Relaxed structures: AgCu2Sn

Superlattices of AgCu2Sn and AgNi2Sn were built with (010) interfaces. Each has n planes of Cu and then n of Ni, and n was varied. Indices refer to the conventional cell of the ordered crystal (Pmm2). Each stands free: its atoms and lattice relaxed, so the two kinds of layer share one in-plane lattice. The two pure crystals are given unstrained, in the same structure.

AgCuNiSn (Pm), 4 + 4 superlattice, relaxed in PBEsol (VASP):
{"group": "Pm", "cell": {"a": 4.902, "b": 4.39, "c": 11.021, "beta": 90.74}, "sites": [["Ag", "1a", 0.8417, 0, 0.3759], ["Ag", "1a", 0.8507, 0, 0.6294], ["Ag", "1a", 0.853, 0, 0.1246], ["Ag", "1a", 0.8536, 0, 0.8759], ["Cu", "1a", 0.3159, 0, 0.2538], ["Cu", "1b", 0.1567, 0.5, 0.1142], ["Cu", "1b", 0.1624, 0.5, 0.3778], ["Cu", "1b", 0.6868, 0.5, 0.5024], ["Ni", "1a", 0.3298, 0, 0.7502], ["Ni", "1b", 0.1664, 0.5, 0.8689], ["Ni", "1b", 0.1845, 0.5, 0.6246], ["Ni", "1b", 0.6463, 0.5, 0.0009], ["Sn", "1a", 0.3387, 0, 0.5095], ["Sn", "1a", 0.3466, 0, 0.9915], ["Sn", "1b", 0.6326, 0.5, 0.2435], ["Sn", "1b", 0.6342, 0.5, 0.7569]]}
